Relaxed structures: Cd2SeTe

A uniaxial stress strained Cd2SeTe along [1-100]. Positive strain is tensile. Indices refer to the conventional cell of the ordered crystal (P3m1). The atoms and the rest of the lattice relaxed, so that the only stress is the imposed one.

Cd2SeTe (P3m1), -1% uniaxial strain along [1-100], relaxed in PBEsol (GPAW):
{"group": "Cm", "cell": {"a": 7.602, "b": 4.455, "c": 7.272, "beta": 90.08}, "sites": [["Cd", "2a", 0.1662, 0.5, 0.5159], ["Cd", "2a", 0.3342, 0, 0.9856], ["Se", "2a", 0.1693, 0.5, 0.8774], ["Te", "2a", 0.3303, 0, 0.3711]]}

Cd2SeTe (P3m1), -2% uniaxial strain along [1-100], relaxed in PBEsol (GPAW):
{"group": "Cm", "cell": {"a": 7.525, "b": 4.477, "c": 7.286, "beta": 90.17}, "sites": [["Cd", "2a", 0.1653, 0.5, 0.5164], ["Cd", "2a", 0.3355, 0, 0.9861], ["Se", "2a", 0.1723, 0.5, 0.8769], ["Te", "2a", 0.3268, 0, 0.3706]]}

Cd2SeTe (P3m1), -3% uniaxial strain along [1-100], relaxed in PBEsol (GPAW):
{"group": "Cm", "cell": {"a": 7.448, "b": 4.502, "c": 7.298, "beta": 90.31}, "sites": [["Cd", "2a", 0.1643, 0.5, 0.5169], ["Cd", "2a", 0.3371, 0, 0.9866], ["Se", "2a", 0.1757, 0.5, 0.8765], ["Te", "2a", 0.3228, 0, 0.37]]}

Cd2SeTe (P3m1), -3% uniaxial strain along [1-100], other dimensions held, relaxed in PBEsol (GPAW):
{"group": "Cm", "cell": {"a": 7.448, "b": 4.433, "c": 7.256, "beta": 90.0}, "sites": [["Cd", "2a", 0.1646, 0.5, 0.5174], ["Cd", "2a", 0.3359, 0, 0.9865], ["Se", "2a", 0.1732, 0.5, 0.8766], ["Te", "2a", 0.3263, 0, 0.3695]]}
